Relaxed structures: Al4ZrGeS10

Biaxial strain was applied to Al4ZrGeS10 in the (100) plane. Positive strain is tensile. Indices refer to the conventional cell of the ordered crystal (Amm2). The atoms and the rest of the lattice relaxed, so that the only stress is the imposed one.

Al4ZrGeS10 (Amm2), -1% biaxial strain in the (100) plane, relaxed in r2SCAN (VASP):
{"group": "Amm2", "cell": {"a": 11.805, "b": 4.727, "c": 11.725}, "sites": [["Al", "4c", 0.1887, 0, 0.6432], ["Al", "4c", 0.2982, 0, 0.3541], ["Ge", "2a", 0, 0, 0.3112], ["S", "2a", 0, 0, 0.7428], ["S", "2b", 0.5, 0, 0.2769], ["S", "4c", 0.1329, 0, 0.4501], ["S", "4c", 0.1757, 0, 0.181], ["S", "4c", 0.3052, 0, 0.8135], ["S", "4c", 0.3627, 0, 0.5428], ["Zr", "2b", 0.5, 0, 0.6997]]}

Al4ZrGeS10 (Amm2), -1% biaxial strain in the (100) plane, relaxed in PBEsol (GPAW):
{"group": "Amm2", "cell": {"a": 11.689, "b": 4.741, "c": 11.69}, "sites": [["Al", "4c", 0.188, 0, 0.6435], ["Al", "4c", 0.3003, 0, 0.3532], ["Ge", "2a", 0, 0, 0.3087], ["S", "2a", 0, 0, 0.7427], ["S", "2b", 0.5, 0, 0.2755], ["S", "4c", 0.1335, 0, 0.4501], ["S", "4c", 0.1764, 0, 0.1808], ["S", "4c", 0.3049, 0, 0.8142], ["S", "4c", 0.3645, 0, 0.5437], ["Zr", "2b", 0.5, 0, 0.7021]]}

Al4ZrGeS10 (Amm2), -0.5% biaxial strain in the (100) plane, relaxed in r2SCAN (VASP):
{"group": "Amm2", "cell": {"a": 11.755, "b": 4.751, "c": 11.784}, "sites": [["Al", "4c", 0.1882, 0, 0.6433], ["Al", "4c", 0.2989, 0, 0.3542], ["Ge", "2a", 0, 0, 0.3107], ["S", "2a", 0, 0, 0.743], ["S", "2b", 0.5, 0, 0.2761], ["S", "4c", 0.133, 0, 0.4499], ["S", "4c", 0.1756, 0, 0.1814], ["S", "4c", 0.305, 0, 0.8134], ["S", "4c", 0.3628, 0, 0.5431], ["Zr", "2b", 0.5, 0, 0.6999]]}

Al4ZrGeS10 (Amm2), -0.5% biaxial strain in the (100) plane, relaxed in PBEsol (GPAW):
{"group": "Amm2", "cell": {"a": 11.642, "b": 4.765, "c": 11.749}, "sites": [["Al", "4c", 0.1876, 0, 0.6436], ["Al", "4c", 0.3009, 0, 0.3532], ["Ge", "2a", 0, 0, 0.3085], ["S", "2a", 0, 0, 0.7431], ["S", "2b", 0.5, 0, 0.2744], ["S", "4c", 0.1337, 0, 0.45], ["S", "4c", 0.1764, 0, 0.1812], ["S", "4c", 0.3047, 0, 0.814], ["S", "4c", 0.3646, 0, 0.5438], ["Zr", "2b", 0.5, 0, 0.7022]]}

Al4ZrGeS10 (Amm2), +0.5% biaxial strain in the (100) plane, relaxed in r2SCAN (VASP):
{"group": "Amm2", "cell": {"a": 11.662, "b": 4.798, "c": 11.902}, "sites": [["Al", "4c", 0.1875, 0, 0.6435], ["Al", "4c", 0.3, 0, 0.3543], ["Ge", "2a", 0, 0, 0.3099], ["S", "2a", 0, 0, 0.7431], ["S", "2b", 0.5, 0, 0.2746], ["S", "4c", 0.1333, 0, 0.4494], ["S", "4c", 0.1756, 0, 0.1822], ["S", "4c", 0.3048, 0, 0.813], ["S", "4c", 0.3629, 0, 0.5436], ["Zr", "2b", 0.5, 0, 0.7003]]}

Al4ZrGeS10 (Amm2), +0.5% biaxial strain in the (100) plane, relaxed in PBEsol (GPAW):
{"group": "Amm2", "cell": {"a": 11.554, "b": 4.813, "c": 11.867}, "sites": [["Al", "4c", 0.1871, 0, 0.6438], ["Al", "4c", 0.3019, 0, 0.3533], ["Ge", "2a", 0, 0, 0.308], ["S", "2a", 0, 0, 0.7435], ["S", "2b", 0.5, 0, 0.2725], ["S", "4c", 0.1339, 0, 0.4498], ["S", "4c", 0.1765, 0, 0.1821], ["S", "4c", 0.3045, 0, 0.8136], ["S", "4c", 0.3648, 0, 0.5442], ["Zr", "2b", 0.5, 0, 0.7024]]}

Al4ZrGeS10 (Amm2), +1% biaxial strain in the (100) plane, relaxed in r2SCAN (VASP):
{"group": "Amm2", "cell": {"a": 11.618, "b": 4.822, "c": 11.961}, "sites": [["Al", "4c", 0.1872, 0, 0.6436], ["Al", "4c", 0.3006, 0, 0.3543], ["Ge", "2a", 0, 0, 0.3095], ["S", "2a", 0, 0, 0.7431], ["S", "2b", 0.5, 0, 0.274], ["S", "4c", 0.1334, 0, 0.4492], ["S", "4c", 0.1756, 0, 0.1826], ["S", "4c", 0.3048, 0, 0.8129], ["S", "4c", 0.363, 0, 0.5439], ["Zr", "2b", 0.5, 0, 0.7005]]}

Al4ZrGeS10 (Amm2), +1% biaxial strain in the (100) plane, relaxed in PBEsol (GPAW):
{"group": "Amm2", "cell": {"a": 11.512, "b": 4.837, "c": 11.926}, "sites": [["Al", "4c", 0.1869, 0, 0.6439], ["Al", "4c", 0.3024, 0, 0.3533], ["Ge", "2a", 0, 0, 0.3078], ["S", "2a", 0, 0, 0.7435], ["S", "2b", 0.5, 0, 0.2717], ["S", "4c", 0.134, 0, 0.4497], ["S", "4c", 0.1765, 0, 0.1826], ["S", "4c", 0.3044, 0, 0.8134], ["S", "4c", 0.3649, 0, 0.5444], ["Zr", "2b", 0.5, 0, 0.7025]]}

Al4ZrGeS10 (Amm2), +1% biaxial strain in the (100) plane, other dimensions held, relaxed in r2SCAN (VASP):
{"group": "Amm2", "cell": {"a": 11.709, "b": 4.822, "c": 11.961}, "sites": [["Al", "4c", 0.1877, 0, 0.6436], ["Al", "4c", 0.2999, 0, 0.3543], ["Ge", "2a", 0, 0, 0.3105], ["S", "2a", 0, 0, 0.7429], ["S", "2b", 0.5, 0, 0.2741], ["S", "4c", 0.1336, 0, 0.4494], ["S", "4c", 0.1756, 0, 0.1831], ["S", "4c", 0.3054, 0, 0.8122], ["S", "4c", 0.3626, 0, 0.5436], ["Zr", "2b", 0.5, 0, 0.6997]]}

Al4ZrGeS10 (Amm2), +1% biaxial strain in the (100) plane, other dimensions held, relaxed in PBEsol (GPAW):
{"group": "Amm2", "cell": {"a": 11.597, "b": 4.837, "c": 11.926}, "sites": [["Al", "4c", 0.1872, 0, 0.6439], ["Al", "4c", 0.3019, 0, 0.3534], ["Ge", "2a", 0, 0, 0.3086], ["S", "2a", 0, 0, 0.7433], ["S", "2b", 0.5, 0, 0.2721], ["S", "4c", 0.1342, 0, 0.4498], ["S", "4c", 0.1763, 0, 0.1831], ["S", "4c", 0.305, 0, 0.8127], ["S", "4c", 0.3645, 0, 0.5442], ["Zr", "2b", 0.5, 0, 0.7018]]}
